Hexagonal Nb6CoCu from first principles

This crystal was derived from V6CoCu (P-6m2; itself made from Mn3Pt by substitution) by replacing V by Ti, then replacing Ti by Nb.

We optimised the atoms and lattice with plane-wave PBE in VASP, keeping the symmetry. For comparison we relaxed it with the machine-learned potential SevenNet-0.

Computing times, on virtual CPUs of a shared server
Method | k-points | One run
PBE (VASP) | 7×7×8 | 3.5 min on 4 CPUs
SevenNet-0 | n/a | under 1 s on 1 CPU
One run is the wall time to compute the 8-atom cell from scratch, at fixed geometry with those k-points, plus any analysis of its bands, orbitals and charges, which differs between methods.

A machine-learned potential finds that this structure, once disturbed, distorts and gains at least 156 meV per atom. The density of states is a broadened average over interpolated bands, and can be 20% or more from the value at the Fermi level itself. The spins were started parallel, and another order may lie lower.

data_Nb6CoCu
_symmetry_space_group_name_H-M 'P-6m2'
_symmetry_Int_Tables_number 187
_cell_length_a 5.65
_cell_length_b 5.65
_cell_length_c 4.82
_cell_angle_alpha 90
_cell_angle_beta 90
_cell_angle_gamma 120
loop_
_atom_site_label
_atom_site_fract_x
_atom_site_fract_y
_atom_site_fract_z
Nb1 0.5035 0.007 0
Nb2 0.165 0.3301 0.5
Co1 0.6667 0.3333 0.5
Cu1 0 0 0

At 0 K, SevenNet-0 finds it unstable, with imaginary vibration at the zone centre (down to 78i cm⁻¹). In PBE it is unstable against its elements.

Formation energy (eV/atom): PBE gives 0.195, SevenNet-0 gives 0.157
Spin moment per atom (μB): PBE gives 0.17
Volume per atom (Å³): PBE gives 16.66, SevenNet-0 gives 16.62
Density of states at E_F (states/eV per atom): PBE gives 1.12

It has no band gap in PBE, and the states at the Fermi level are mainly Nb d and Co d.